Relaxed structures: Ga5AlP2As4

In Ga5AlP2As4, a fraction x of the Ga atoms was replaced by In. Every composition used one cell of 12 atoms with 5 of these sites, and the atoms and the lattice relaxed.

Ga5AlP2As4 (R3), relaxed in PBEsol+D3(BJ) (GPAW):
{"group": "R3", "cell": {"a": 6.797, "c": 19.41}, "sites": [["Al", "3a", 0, 0, 0.832], ["As", "3a", 0, 0, 0.0417], ["As", "9b", 0.0009, 0.669, 0.5422], ["Ga", "3a", 0, 0, 0.167], ["Ga", "3a", 0, 0, 0.4963], ["Ga", "9b", 0.009, 0.6739, 0.3348], ["P", "3a", 0, 0, 0.3741], ["P", "3a", 0, 0, 0.71]]}

Ga5AlP2As4 (R3), relaxed in SCAN+rVV10 (VASP):
{"group": "R3", "cell": {"a": 6.812, "c": 19.465}, "sites": [["Al", "3a", 0, 0, 0.1675], ["As", "3a", 0, 0, 0.9584], ["As", "9b", 0.0003, 0.6694, 0.4578], ["Ga", "3a", 0, 0, 0.5042], ["Ga", "3a", 0, 0, 0.8333], ["Ga", "9b", 0.0025, 0.6591, 0.9984], ["P", "3a", 0, 0, 0.2897], ["P", "3a", 0, 0, 0.626]]}

Ga5AlP2As4 (R3), relaxed in LDA (CP2K):
{"group": "R3", "cell": {"a": 6.772, "c": 19.356}, "sites": [["Al", "3a", 0, 0, 0.1679], ["As", "3a", 0, 0, 0.9584], ["As", "9b", 0.0001, 0.6688, 0.4578], ["Ga", "3a", 0, 0, 0.5038], ["Ga", "3a", 0, 0, 0.8333], ["Ga", "9b", 0.0015, 0.6584, 0.9985], ["P", "3a", 0, 0, 0.2903], ["P", "3a", 0, 0, 0.6256]]}

In2Ga3AlP2As4 (P1), relaxed in PBEsol (our DFT code):
12
Lattice="-2.0108 3.4833 -6.6259 4.0423 -0.0143 -6.6397 -2.0132 -3.5161 -6.6424" pbc="T T T"
Al 0.021 -0.008 -16.6
P 0.111 0.055 -14.203
Ga 1.996 -1.124 -13.352
In -1.928 -1.203 -13.314
Ga -0.034 2.234 -13.254
As 1.895 -1.229 -10.885
As 0.112 2.212 -10.776
As -1.975 -1.063 -10.714
Ga 0.04 -0.047 -9.836
P 0.019 -0.138 -7.444
In -0.023 -0.032 -3.338
As -0.12 0.048 -0.748

In2Ga3AlP2As4 (P1), relaxed in r2SCAN (our DFT code):
12
Lattice="-2.0142 3.4913 -6.6442 4.0551 -0.0147 -6.66 -2.0176 -3.5264 -6.6617" pbc="T T T"
Al 0.027 -0.01 -16.641
P 0.116 0.051 -14.241
In -1.936 -1.209 -13.351
Ga 2.004 -1.134 -13.384
Ga -0.027 2.241 -13.295
As 1.905 -1.237 -10.911
As 0.12 2.222 -10.808
As -1.983 -1.063 -10.746
Ga 0.04 -0.048 -9.874
P 0.019 -0.144 -7.471
In -0.02 -0.029 -3.35
As -0.122 0.049 -0.755

In2Ga3AlP2As4 (P1), relaxed in SCAN+rVV10 (VASP):
12
Lattice="-2.0116 3.4763 -6.6253 4.0381 -0.0142 -6.6373 -2.016 -3.5122 -6.6429" pbc="T T T"
Al 0.022 -0.006 -16.574
P 0.109 0.042 -14.187
In -1.941 -1.205 -13.321
Ga 1.989 -1.152 -13.329
Ga -0.042 2.233 -13.252
As 1.895 -1.226 -10.864
As 0.124 2.22 -10.777
As -1.986 -1.053 -10.726
Ga 0.019 -0.038 -9.842
P 0.005 -0.144 -7.447
In -0.008 -0.02 -3.358
As -0.121 0.037 -0.769

In2Ga3AlP2As4 (P1), relaxed in LDA (CP2K):
12
Lattice="-1.9969 3.4588 -6.5854 4.0137 -0.0142 -6.5989 -1.9992 -3.4911 -6.6017" pbc="T T T"
Al 0.021 -0.007 -16.498
P 0.109 0.054 -14.119
Ga 1.98 -1.116 -13.269
In -1.916 -1.194 -13.232
Ga -0.035 2.218 -13.172
As 1.882 -1.223 -10.817
As 0.115 2.198 -10.71
As -1.963 -1.053 -10.648
Ga 0.04 -0.046 -9.775
P 0.018 -0.138 -7.398
In -0.021 -0.032 -3.319
As -0.12 0.047 -0.746

In3Ga2AlP2As4 (P1), relaxed in PBEsol (our DFT code):
12
Lattice="-2.0558 3.5301 -6.7081 4.0791 -0.016 -6.7066 -2.0543 -3.5594 -6.724" pbc="T T T"
Al 0.006 -0.025 -16.795
P 0.1 -0.065 -14.404
In -1.986 -1.219 -13.52
Ga 1.989 -1.137 -13.463
In -0.067 2.262 -13.393
As 1.896 -1.245 -10.968
As -2.026 -1.073 -10.906
As 0.081 2.248 -10.775
Ga -0.019 -0.062 -9.955
P -0.102 -0.092 -7.564
In -0.042 0.006 -3.379
As -0.024 0.119 -0.785

In3Ga2AlP2As4 (P1), relaxed in r2SCAN (our DFT code):
12
Lattice="-2.0615 3.5388 -6.73 4.0909 -0.0176 -6.7295 -2.0607 -3.5726 -6.7481" pbc="T T T"
Al 0.007 -0.031 -16.845
P 0.099 -0.072 -14.45
In -1.997 -1.226 -13.559
Ga 1.994 -1.15 -13.51
In -0.065 2.269 -13.442
As 1.903 -1.257 -11.003
As -2.036 -1.076 -10.937
As 0.089 2.254 -10.815
Ga -0.019 -0.062 -9.997
P -0.107 -0.094 -7.596
In -0.039 0.004 -3.392
As -0.024 0.121 -0.792

In3Ga2AlP2As4 (P1), relaxed in PBEsol+D3(BJ) (GPAW):
12
Lattice="-2.0379 3.5018 -6.6586 4.0478 -0.0147 -6.6578 -2.0362 -3.5283 -6.673" pbc="T T T"
Al 0.009 -0.02 -16.672
P 0.094 -0.056 -14.302
In -1.964 -1.205 -13.421
Ga 1.975 -1.13 -13.356
In -0.061 2.243 -13.291
As 1.888 -1.234 -10.882
As -2.013 -1.064 -10.832
As 0.08 2.238 -10.7
Ga -0.017 -0.058 -9.878
P -0.089 -0.086 -7.495
In -0.041 0.008 -3.358
As -0.024 0.106 -0.786

In3Ga2AlP2As4 (P1), relaxed in SCAN+rVV10 (VASP):
12
Lattice="-2.0566 3.5236 -6.7102 4.0716 -0.0155 -6.7057 -2.0565 -3.5543 -6.7265" pbc="T T T"
Al 0.003 -0.02 -16.79
P 0.089 -0.073 -14.405
Ga 1.988 -1.139 -13.456
In -0.077 2.25 -13.394
As 1.897 -1.239 -10.962
As -2.036 -1.072 -10.914
As 0.088 2.25 -10.783
Ga -0.035 -0.061 -9.968
P -0.105 -0.093 -7.569
In 0.047 2.337 -6.799
In -0.029 0.006 -3.376
As -0.034 0.119 -0.789

In3Ga2AlP2As4 (P1), relaxed in LDA (CP2K):
12
Lattice="-2.0417 3.5054 -6.6675 4.0503 -0.0155 -6.6656 -2.0402 -3.5339 -6.683" pbc="T T T"
Al 0.006 -0.024 -16.693
P 0.098 -0.064 -14.319
In -1.974 -1.208 -13.435
Ga 1.974 -1.128 -13.38
In -0.067 2.247 -13.311
As 1.882 -1.239 -10.901
As -2.014 -1.063 -10.838
As 0.084 2.233 -10.71
Ga -0.018 -0.061 -9.894
P -0.103 -0.091 -7.518
In -0.041 0.005 -3.36
As -0.025 0.119 -0.783

In4GaAlP2As4 (P1), relaxed in HSE06 (our DFT code):
12
Lattice="-2.097 3.6021 -6.8303 4.142 0.0011 -6.814 -2.0932 -3.5934 -6.8268" pbc="T T T"
Al -0.044 -0.026 -17.026
P -0.124 -0.073 -14.601
Ga -2.061 -1.185 -13.691
In -0.049 2.358 -13.732
In 2.007 -1.156 -13.623
As -2.185 -1.104 -11.184
As 0.092 2.429 -11.109
As 2.022 -1.309 -10.993
In -0.059 0.023 -10.123
P -0.034 0.119 -7.568
In 0.021 0.024 -3.473
As 0.114 -0.038 -0.861

In4GaAlP2As4 (P1), relaxed in PBEsol (our DFT code):
12
Lattice="-2.088 3.5871 -6.8096 4.1251 0.0017 -6.7932 -2.0847 -3.578 -6.8058" pbc="T T T"
Al -0.043 -0.029 -16.972
P -0.125 -0.079 -14.557
In -0.048 2.345 -13.7
Ga -2.05 -1.179 -13.649
In 1.995 -1.15 -13.571
As -2.174 -1.094 -11.158
As 0.094 2.416 -11.085
As 2.011 -1.3 -10.951
In -0.064 0.026 -10.081
P -0.037 0.122 -7.536
In 0.025 0.027 -3.47
As 0.119 -0.037 -0.863

In4GaAlP2As4 (P1), relaxed in r2SCAN (our DFT code):
12
Lattice="-2.0979 3.6 -6.8341 4.1369 0.0015 -6.8154 -2.0941 -3.5906 -6.8302" pbc="T T T"
Al -0.051 -0.028 -17.034
P -0.133 -0.077 -14.61
Ga -2.065 -1.181 -13.696
In -0.052 2.356 -13.74
In 1.999 -1.155 -13.621
As -2.19 -1.1 -11.195
As 0.092 2.428 -11.118
As 2.016 -1.311 -10.992
In -0.065 0.024 -10.125
P -0.038 0.126 -7.568
In 0.022 0.025 -3.477
As 0.12 -0.039 -0.863

In4GaAlP2As4 (P1), relaxed in SCAN+rVV10 (VASP):
12
Lattice="-2.0867 3.5786 -6.8096 4.1152 -0.0003 -6.792 -2.0841 -3.5747 -6.8083" pbc="T T T"
Al -0.04 -0.03 -16.968
P -0.135 -0.072 -14.559
In -0.057 2.345 -13.678
Ga -2.056 -1.184 -13.647
In 1.976 -1.156 -13.584
As -2.171 -1.104 -11.153
As 0.098 2.418 -11.074
As 2.006 -1.307 -10.966
In -0.058 0.026 -10.098
P -0.043 0.117 -7.549
In 0.019 0.012 -3.465
As 0.113 -0.041 -0.863

In4GaAlP2As4 (P1), relaxed in LDA (CP2K):
12
Lattice="-2.0728 3.5616 -6.7679 4.0961 0.0016 -6.752 -2.0699 -3.5533 -6.7644" pbc="T T T"
Al -0.042 -0.031 -16.869
P -0.125 -0.078 -14.471
Ga -2.034 -1.17 -13.564
In -0.047 2.329 -13.614
In 1.982 -1.141 -13.488
As -2.161 -1.087 -11.089
As 0.096 2.399 -11.017
As 1.997 -1.296 -10.885
In -0.063 0.023 -10.022
P -0.037 0.122 -7.492
In 0.024 0.026 -3.448
As 0.118 -0.036 -0.858

In5AlP2As4 (R3), relaxed in PBEsol (our DFT code):
{"group": "R3", "cell": {"a": 7.262, "c": 20.652}, "sites": [["Al", "3a", 0, 0, 0.1682], ["As", "3a", 0, 0, 0.9561], ["As", "9b", 0.006, 0.6854, 0.1262], ["In", "3a", 0, 0, 0.5057], ["In", "3a", 0, 0, 0.8298], ["In", "9b", 0.002, 0.6751, 0.3319], ["P", "3a", 0, 0, 0.2848], ["P", "3a", 0, 0, 0.6291]]}

In5AlP2As4 (R3), relaxed in r2SCAN (our DFT code):
{"group": "R3", "cell": {"a": 7.289, "c": 20.733}, "sites": [["Al", "3a", 0, 0, 0.8318], ["As", "3a", 0, 0, 0.0438], ["As", "9b", 0.0192, 0.6723, 0.5404], ["In", "3a", 0, 0, 0.17], ["In", "3a", 0, 0, 0.4946], ["In", "9b", 0.0081, 0.6685, 0.3347], ["P", "3a", 0, 0, 0.3712], ["P", "3a", 0, 0, 0.7153]]}

In5AlP2As4 (R3), relaxed in PBEsol+D3(BJ) (GPAW):
{"group": "R3", "cell": {"a": 7.182, "c": 20.441}, "sites": [["Al", "3a", 0, 0, 0.8318], ["As", "3a", 0, 0, 0.0442], ["As", "9b", 0.0187, 0.6733, 0.5406], ["In", "3a", 0, 0, 0.1706], ["In", "3a", 0, 0, 0.4938], ["In", "9b", 0.0088, 0.6684, 0.3347], ["P", "3a", 0, 0, 0.3705], ["P", "3a", 0, 0, 0.7152]]}

In5AlP2As4 (R3), relaxed in SCAN+rVV10 (VASP):
{"group": "R3", "cell": {"a": 7.253, "c": 20.626}, "sites": [["Al", "3a", 0, 0, 0.8311], ["As", "3a", 0, 0, 0.044], ["As", "9b", 0.0193, 0.6721, 0.5404], ["In", "3a", 0, 0, 0.1702], ["In", "3a", 0, 0, 0.4952], ["In", "9b", 0.0074, 0.669, 0.3347], ["P", "3a", 0, 0, 0.3716], ["P", "3a", 0, 0, 0.7145]]}

In5AlP2As4 (R3), relaxed in LDA (CP2K):
{"group": "R3", "cell": {"a": 7.21, "c": 20.53}, "sites": [["Al", "3a", 0, 0, 0.8318], ["As", "3a", 0, 0, 0.044], ["As", "9b", 0.0191, 0.6727, 0.5405], ["In", "3a", 0, 0, 0.1702], ["In", "3a", 0, 0, 0.4943], ["In", "9b", 0.0085, 0.6686, 0.3346], ["P", "3a", 0, 0, 0.371], ["P", "3a", 0, 0, 0.7153]]}
